Mg2SnS2Te (P3m1)

Mg2SnS2Te was built from Pb2SnS2Te (P3m1; itself made from PbS by substitution) by replacing Pb by Mg.

How was it computed?
The geometry is from r2SCAN (VASP, 500 eV cutoff) under symmetry constraints. Single-point runs followed with the hybrid HSE06 (VASP). Values from PBEsol (GPAW) follow a separate relaxation.

Computing times, on virtual CPUs of a shared Intel Xeon server
Method | k-points | One run
r2SCAN (VASP) | 12×12×4 | not given
r2SCAN (GPAW) | 12×12×4 | 8 min on 8 CPUs
PBEsol (GPAW) | 12×12×4 | 3.9 min on 2 CPUs
SCAN (VASP) | 12×12×4 | not given
TASK (VASP) | 12×12×4 | not given
HSE06 (VASP) | 12×12×4 | not given
One run is the wall time to compute the 6-atom cell from scratch, at fixed geometry with those k-points, plus any analysis of its bands, orbitals and charges, which differs between methods. HSE06 (VASP) takes its exact exchange from every second k-point along each axis.

Spin-orbit coupling is left out of the properties listed below, though the crystal holds Te. The formation energy's elemental references include the S8 molecule.

Where are the atoms?
The crystal is trigonal (P3m1). Its primitive cell in JSON:
{"lattice_angstrom": [[3.9613, 0.0, 0.0], [-1.9807, 3.4306, 0.0], [0.0, 0.0, 10.0277]], "species": ["S", "S", "Sn", "Te", "Mg", "Mg"], "fractional": [[0.3333, 0.6667, 0.836], [0.6667, 0.3333, 0.1217], [0.3333, 0.6667, 0.3161], [0.0, 0.0, 0.5172], [0.0, 0.0, 0.9994], [0.6667, 0.3333, 0.7095]]}

What is known of its stability?
At 0 K, the machine-learned potential PET-MAD-S 1.6 finds no imaginary vibration in a supercell of 24 atoms.

What does the calculation predict?
Property | Method and value
Band gap (eV) | r2SCAN gives 0.71, HSE06 gives 0.94, PBEsol gives 0.44
Formation energy (eV/atom) | r2SCAN gives −0.998, PBEsol gives −0.913
Volume per atom (Å³) | r2SCAN gives 22.71, PBEsol gives 22.13
Harmonic-mean electron mass (m_e) | r2SCAN gives 0.436, PBEsol gives 0.300

In r2SCAN the gap is indirect; the valence edge is mainly S p, Sn s and Te p. TASK in the program VASP disagrees on the band gap, giving 1.22 eV.